Relaxed structures: HgSnCO

Shear strain was applied to HgSnCO between [1-100] and [0001]. The strain is the decrease of the right angle between them, in hundredths of a radian. Indices refer to the conventional cell of the ordered crystal (R3m). Only the atoms relaxed in the strained cells.

HgSnCO (R3m), relaxed in PBE+D3 (VASP):
{"group": "R3m", "cell": {"a": 3.606, "c": 18.191}, "sites": [["C", "3a", 0, 0, 0.3693], ["Hg", "3a", 0, 0, 0.4895], ["O", "3a", 0, 0, 0.8897], ["Sn", "3a", 0, 0, 0.0016]]}

HgSnCO (R3m), relaxed in WC (SIESTA):
{"group": "R3m", "cell": {"a": 3.568, "c": 17.909}, "sites": [["C", "3a", 0, 0, 0.3701], ["Hg", "3a", 0, 0, 0.4907], ["O", "3a", 0, 0, 0.8873], ["Sn", "3a", 0, 0, 0.0019]]}

HgSnCO (R3m), +1.8% shear strain between [1-100] and [0001], relaxed in PBE (our DFT code) (doubtful):
{"group": "Cm", "cell": {"a": 6.267, "b": 3.618, "c": 6.383, "beta": 108.07}, "sites": [["C", "2a", 0.3708, 0, 0.1076], ["Hg", "2a", 0.4844, 0, 0.4675], ["O", "2a", 0.3901, 0.5, 0.6697], ["Sn", "2a", 0.0047, 0, 0.0052]]}

HgSnCO (R3m), +1.8% shear strain between [1-100] and [0001], relaxed in r2SCAN (our DFT code):
{"group": "Cm", "cell": {"a": 6.196, "b": 3.577, "c": 6.323, "beta": 108.03}, "sites": [["C", "2a", 0.37, 0, 0.1069], ["Hg", "2a", 0.4863, 0, 0.4681], ["O", "2a", 0.3897, 0.5, 0.6702], ["Sn", "2a", 0.004, 0, 0.0049]]}

HgSnCO (R3m), +1.8% shear strain between [1-100] and [0001], relaxed in WC (SIESTA):
{"group": "Cm", "cell": {"a": 6.179, "b": 3.568, "c": 6.281, "beta": 108.11}, "sites": [["C", "2a", 0.3685, 0, 0.1104], ["Hg", "2a", 0.4934, 0, 0.472], ["O", "2a", 0.3863, 0.5, 0.6618], ["Sn", "2a", 0.0018, 0, 0.0057]]}

HgSnCO (R3m), +3.6% shear strain between [1-100] and [0001], relaxed in PBE (our DFT code) (doubtful):
{"group": "Cm", "cell": {"a": 6.268, "b": 3.618, "c": 6.348, "beta": 107.14}, "sites": [["C", "2a", 0.3726, 0, 0.1074], ["Hg", "2a", 0.4787, 0, 0.4672], ["O", "2a", 0.391, 0.5, 0.6702], ["Sn", "2a", 0.0077, 0, 0.0052]]}

HgSnCO (R3m), +3.6% shear strain between [1-100] and [0001], relaxed in r2SCAN (our DFT code):
{"group": "Cm", "cell": {"a": 6.197, "b": 3.577, "c": 6.288, "beta": 107.1}, "sites": [["C", "2a", 0.3716, 0, 0.1068], ["Hg", "2a", 0.4815, 0, 0.4678], ["O", "2a", 0.39, 0.5, 0.6705], ["Sn", "2a", 0.0069, 0, 0.0049]]}

HgSnCO (R3m), +3.6% shear strain between [1-100] and [0001], relaxed in WC (SIESTA):
{"group": "Cm", "cell": {"a": 6.18, "b": 3.568, "c": 6.246, "beta": 107.18}, "sites": [["C", "2a", 0.367, 0, 0.1106], ["Hg", "2a", 0.4962, 0, 0.472], ["O", "2a", 0.3852, 0.5, 0.6617], ["Sn", "2a", 0.0016, 0, 0.0057]]}

HgSnCO (R3m), +5.4% shear strain between [1-100] and [0001], relaxed in PBE (our DFT code) (doubtful):
{"group": "Cm", "cell": {"a": 6.269, "b": 3.618, "c": 6.313, "beta": 106.21}, "sites": [["C", "2a", 0.3742, 0, 0.1072], ["Hg", "2a", 0.4723, 0, 0.4665], ["O", "2a", 0.3927, 0.5, 0.6709], ["Sn", "2a", 0.0108, 0, 0.0054]]}

HgSnCO (R3m), +5.4% shear strain between [1-100] and [0001], relaxed in PBE+D3 (VASP):
{"group": "Cm", "cell": {"a": 6.248, "b": 3.606, "c": 6.306, "beta": 106.16}, "sites": [["C", "2a", 0.3723, 0, 0.1074], ["Hg", "2a", 0.4803, 0, 0.468], ["O", "2a", 0.3888, 0.5, 0.6699], ["Sn", "2a", 0.0086, 0, 0.0047]]}

HgSnCO (R3m), +5.4% shear strain between [1-100] and [0001], relaxed in r2SCAN (our DFT code):
{"group": "Cm", "cell": {"a": 6.198, "b": 3.577, "c": 6.254, "beta": 106.17}, "sites": [["C", "2a", 0.3736, 0, 0.1065], ["Hg", "2a", 0.475, 0, 0.4673], ["O", "2a", 0.391, 0.5, 0.6712], ["Sn", "2a", 0.0103, 0, 0.0049]]}

HgSnCO (R3m), +5.4% shear strain between [1-100] and [0001], relaxed in WC (SIESTA):
{"group": "Cm", "cell": {"a": 6.181, "b": 3.568, "c": 6.212, "beta": 106.25}, "sites": [["C", "2a", 0.3672, 0, 0.1106], ["Hg", "2a", 0.4966, 0, 0.4721], ["O", "2a", 0.3831, 0.5, 0.6618], ["Sn", "2a", 0.0031, 0, 0.0056]]}
